Orthorhombic Co5Si from first principles

Co5Si was modelled from Co5Ge (Cmmm) by replacing Ge by Si.

How was it computed?
PBEsol: plane-wave DFT (VASP), gave the structure
MACE-MPA-0: machine-learned potential, relaxed for itself
BEEF-vdW: plane-wave DFT (VASP), relaxed for itself

Computing times, on virtual CPUs of a shared Intel Xeon server
Method | k-points | One run
PBEsol (VASP) | 11×11×11 | not given
BEEF-vdW (VASP) | 11×11×11 | not given
MACE-MPA-0 | n/a | under 1 s on 1 CPU
PBEsol+DMFT (w2dynamics) | 10×10×10 | 12 min on 8 CPUs
One run is the wall time to compute the 6-atom cell from scratch, at fixed geometry with those k-points, plus any analysis of its bands, orbitals and charges, which differs between methods. DMFT's k-points and times are for primitive cells, which can have fewer atoms, and one run covers its bands and all the iterations of its loop.

The anisotropy is the energy with the spins across an axis, as a mean over such directions, less that with them along it. Here that axis is the orthorhombic axis of 10.39 Å. It is the spin-orbit part alone, with no dipolar or shape energy, for a perfectly ordered crystal at 0 K, from the magnetic force theorem on a finer k-mesh than the one listed (in the first method, 20×20×19). In tests on 17 metals, PBEsol gave the measured sign for 16, but came within a factor of two for only 10. BEEF-vdW is a GGA with nonlocal correlation for dispersion forces, fitted with surface chemistry in mind. Bulk Co5Si was computed with parallel spins. At its relaxed geometry under PBEsol, the lower of two antiparallel starts ends within 15 meV per magnetic atom, so the true order is left open.

Where are the atoms?
The crystal is orthorhombic (Cmmm). Its primitive cell in extended XYZ format, in Å:
6
Lattice="1.729 -5.1934 0 1.729 5.1934 0 0 0 3.4304" pbc="T T T"
Co 0 0 0
Co 1.729 -1.751 0
Co 1.729 1.751 0
Co 1.729 -3.425 1.715
Co 1.729 3.425 1.715
Si 1.729 0 1.715

What does the calculation predict?
Property | PBEsol | MACE-MPA-0 | BEEF-vdW
Formation energy (eV/atom) | −0.210 | −0.169 | −0.139
Spin moment per atom (μB) | 0.91 | n/a | 1.09
Volume per atom (Å³) | 10.27 | 10.72 | 10.88
Magnetocrystalline anisotropy (positive for an easy axis), in meV/atom | −0.004 | n/a | n/a

It has no band gap in PBEsol, and the states at the Fermi level are mainly Co d. Dynamical mean-field theory (PBEsol+DMFT in w2dynamics; U = 7.3 eV and J = 0.88 eV on Co d) describes the paramagnet at 600 K. Such results depend on U and J. The paramagnet is a Fermi liquid. It has a mass enhancement of 1.8 and no large unscreened d moment.

What is known of its stability?
At 0 K, MACE-MPA-0 finds no imaginary vibration in a supercell of 12 atoms.